Monoclinic Hf2Pt2Se7Te from first principles

This crystal was modelled from Sn2Pt2Se7Te (Pm; itself made from PtSe2 by substitution) by replacing Sn by Hf.

Structure relaxed by PBEsol in the program VASP. Also run on that structure: the hybrid HSE06 (VASP). Relaxed separately: the machine-learned potential PET-OMat-S.

Computing times, on virtual CPUs of a shared server
Method | k-points | One run
PBEsol (VASP) | 6×8×2 | 2.6 min on 4 CPUs
HSE06 (VASP) | 3×5×1 | 6.6 min on 8 CPUs
PET-OMat-S | n/a | under 1 s on 1 CPU
One run is the wall time to compute the 12-atom cell from scratch, at fixed geometry with those k-points, plus any analysis of its bands, orbitals and charges, which differs between methods.

The cell's proportions changed by 24% as it relaxed. The HSE06 k-mesh misses a band edge, which was reached by a step of 0.12 eV along the PBEsol bands. Spin-orbit coupling is left out of the properties listed below, though the crystal holds Pt and Te.

The crystal is monoclinic (Pm). Its primitive cell in extended XYZ format, in Å:
12
Lattice="-0.041 6.1104 0 0 0 -3.7121 -12.2007 -0.0989 0" pbc="T T T"
Se -0.889 1.186 -1.856
Se -5.273 4.462 -1.856
Se -4.042 1.79 0
Se -8.127 4.678 0
Se -6.99 1.28 -1.856
Se -11.247 4.339 -1.856
Se -10.135 1.716 0
Hf -3.405 0.101 -1.856
Hf -9.411 0.032 -1.856
Te -2.017 4.462 0
Pt -12.022 5.915 0
Pt -5.995 6.06 0

Property | PBEsol | HSE06 | PET-OMat-S
Band gap (eV) | 0.00 | 0.19 | n/a
Formation energy (eV/atom) | −0.773 | n/a | −0.776
Volume per atom (Å³) | 23.06 | n/a | 27.38

It has no band gap in PBEsol.

At 0 K, PET-OMat-S finds almost no stiffness against one strain.